Relaxed structures: HfSn2GeO8

In HfSn2GeO8, every Sn atom was replaced by Si, Ti or Pb. Each began in the structure of HfSn2GeO8, and the atoms and the lattice relaxed within its symmetry.

HfSn2GeO8 (Immm), relaxed in r2SCAN:
{"group": "Immm", "cell": {"a": 6.263, "b": 6.627, "c": 6.676}, "sites": [["Ge", "2d", 0, 0.5, 0], ["Hf", "2c", 0, 0, 0.5], ["O", "4i", 0, 0, 0.1966], ["O", "4j", 0, 0.5, 0.2986], ["O", "8n", 0.2301, 0.3125, 0], ["Sn", "4e", 0.2476, 0, 0]]}

HfSi2GeO8 (Immm), relaxed in PBEsol:
{"group": "Immm", "cell": {"a": 5.766, "b": 6.171, "c": 6.363}, "sites": [["Ge", "2d", 0, 0.5, 0], ["Hf", "2c", 0, 0, 0.5], ["O", "4i", 0, 0, 0.1797], ["O", "4j", 0, 0.5, 0.3181], ["O", "8n", 0.233, 0.2881, 0], ["Si", "4e", 0.2421, 0, 0]]}

HfTi2GeO8 (Immm), relaxed in r2SCAN:
{"group": "Immm", "cell": {"a": 6.03, "b": 6.478, "c": 6.557}, "sites": [["Ge", "2d", 0, 0.5, 0], ["Hf", "2c", 0, 0, 0.5], ["O", "4i", 0, 0, 0.189], ["O", "4j", 0, 0.5, 0.3044], ["O", "8n", 0.2289, 0.3033, 0], ["Ti", "4e", 0.2474, 0, 0]]}

HfTi2GeO8 (Immm), relaxed in PBEsol:
{"group": "Immm", "cell": {"a": 6.019, "b": 6.479, "c": 6.553}, "sites": [["Ge", "2d", 0, 0.5, 0], ["Hf", "2c", 0, 0, 0.5], ["O", "4i", 0, 0, 0.1889], ["O", "4j", 0, 0.5, 0.305], ["O", "8n", 0.2299, 0.3025, 0], ["Ti", "4e", 0.2475, 0, 0]]}

HfPb2GeO8 (Immm), relaxed in PBEsol:
{"group": "Immm", "cell": {"a": 6.439, "b": 6.827, "c": 6.846}, "sites": [["Ge", "2d", 0, 0.5, 0], ["Hf", "2c", 0, 0, 0.5], ["O", "4i", 0, 0, 0.2043], ["O", "4j", 0, 0.5, 0.2889], ["O", "8n", 0.2317, 0.3214, 0], ["Pb", "4e", 0.2487, 0, 0]]}

HfPb2GeO8 (Immm), held on the lattice of HfSn2GeO8, relaxed in r2SCAN:
{"group": "Immm", "cell": {"a": 6.263, "b": 6.627, "c": 6.676}, "sites": [["Ge", "2d", 0, 0.5, 0], ["Hf", "2c", 0, 0, 0.5], ["O", "4i", 0, 0, 0.204], ["O", "4j", 0, 0.5, 0.2859], ["O", "8n", 0.2299, 0.3182, 0], ["Pb", "4e", 0.25, 0, 0]]}

HfPb2GeO8 (Immm), held on the lattice of HfSn2GeO8, relaxed in PBEsol:
{"group": "Immm", "cell": {"a": 6.278, "b": 6.636, "c": 6.688}, "sites": [["Ge", "2d", 0, 0.5, 0], ["Hf", "2c", 0, 0, 0.5], ["O", "4i", 0, 0, 0.2043], ["O", "4j", 0, 0.5, 0.2861], ["O", "8n", 0.231, 0.3187, 0], ["Pb", "4e", 0.2499, 0, 0]]}
